Relaxed structures: CuAlCl4

In CuAlCl4, every Al atom was replaced by Ga or Sb. Each began in the structure of CuAlCl4, and the atoms and the lattice relaxed within its symmetry.

CuGaCl4 (P2/m), held on the lattice of CuAlCl4, relaxed in PBE+D3(BJ):
{"group": "P2/m", "cell": {"a": 5.767, "b": 3.463, "c": 6.249, "beta": 91.91}, "sites": [["Cl", "2m", 0.2245, 0, 0.6952], ["Cl", "2n", 0.2447, 0.5, 0.1611], ["Cu", "1f", 0, 0.5, 0.5], ["Ga", "1a", 0, 0, 0]]}
